Relaxed structures: Al4GeSiO10

In Al4GeSiO10, every Si atom was replaced by Sn or Hf. Each began in the structure of Al4GeSiO10, and the atoms and the lattice relaxed within its symmetry.

Al4GeSnO10 (Amm2), relaxed in PBEsol:
{"group": "Amm2", "cell": {"a": 9.774, "b": 3.619, "c": 9.49}, "sites": [["Al", "4c", 0.1829, 0, 0.8633], ["Al", "4c", 0.2977, 0, 0.138], ["Ge", "2a", 0, 0, 0.1841], ["O", "2a", 0, 0, 0.7556], ["O", "2b", 0.5, 0, 0.2207], ["O", "4c", 0.1301, 0, 0.0497], ["O", "4c", 0.1667, 0, 0.3124], ["O", "4c", 0.3103, 0, 0.6919], ["O", "4c", 0.3527, 0, 0.9567], ["Sn", "2b", 0.5, 0, 0.8156]]}

Al4GeHfO10 (Amm2), relaxed in PBEsol:
{"group": "Amm2", "cell": {"a": 9.843, "b": 3.609, "c": 9.462}, "sites": [["Al", "4c", 0.1843, 0, 0.863], ["Al", "4c", 0.294, 0, 0.1381], ["Ge", "2a", 0, 0, 0.1834], ["Hf", "2b", 0.5, 0, 0.8127], ["O", "2a", 0, 0, 0.7552], ["O", "2b", 0.5, 0, 0.2196], ["O", "4c", 0.1292, 0, 0.0487], ["O", "4c", 0.1669, 0, 0.313], ["O", "4c", 0.3062, 0, 0.693], ["O", "4c", 0.3562, 0, 0.9588]]}
